Relaxed structures: BaAu2O2

One point defect at a time was put into BaAu2O2: Ba vacancy; Au vacancy. The perfect cell has 30 atoms. Its lattice was held, and the atoms relaxed.

BaAu2O2 (I41/amd), relaxed in r2SCAN+SOC:
{"group": "I4_1/amd", "origin": 2, "cell": {"a": 6.008, "c": 10.593}, "sites": [["Au", "8c", 0, 0, 0], ["Ba", "4b", 0, 0.25, 0.375], ["O", "8e", 0, 0.25, 0.1286]]}

A neutral Ba vacancy in BaAu2O2 (I41/amd), 30-atom cell, relaxed in r2SCAN+SOC:
{"group": "F222", "cell": {"a": 8.497, "b": 10.593, "c": 25.49}, "sites": [["Au", "16k", 0.1192, 0.1315, 0.621], ["Au", "16k", 0.1257, 0.1187, 0.958], ["Au", "16k", 0.1288, 0.1555, 0.2965], ["Ba", "4b", 0, 0, 0.5], ["Ba", "8g", 0, 0, 0.1826], ["Ba", "8h", 0.25, 0.25, 0.0783], ["O", "8f", 0, 0.2472, 0], ["O", "8i", 0.25, 0.0349, 0.25], ["O", "16k", 0.0148, 0.2331, 0.1526], ["O", "16k", 0.2444, 0.0036, 0.4157]]}

A neutral Au vacancy in BaAu2O2 (I41/amd), 30-atom cell, relaxed in r2SCAN+SOC:
{"group": "P-1", "cell": {"a": 6.79, "b": 6.79, "c": 13.435, "alpha": 101.41, "beta": 101.41, "gamma": 102.53}, "sites": [["Au", "1b", 0, 0, 0.5], ["Au", "1d", 0.5, 0, 0], ["Au", "1g", 0, 0.5, 0.5], ["Au", "2i", 0.1789, 0.6869, 0.3349], ["Au", "2i", 0.3247, 0.3249, 0.6631], ["Au", "2i", 0.3538, 0.3622, 0.1605], ["Au", "2i", 0.3725, 0.8694, 0.177], ["Ba", "2i", 0.0805, 0.8261, 0.7664], ["Ba", "2i", 0.1716, 0.4116, 0.9161], ["Ba", "2i", 0.474, 0.2151, 0.4146], ["O", "2i", 0.0587, 0.3366, 0.0899], ["O", "2i", 0.1386, 0.8945, 0.2481], ["O", "2i", 0.2203, 0.4749, 0.4195], ["O", "2i", 0.3107, 0.0585, 0.5591], ["O", "2i", 0.3442, 0.5972, 0.7635], ["O", "2i", 0.3924, 0.1447, 0.8923]]}
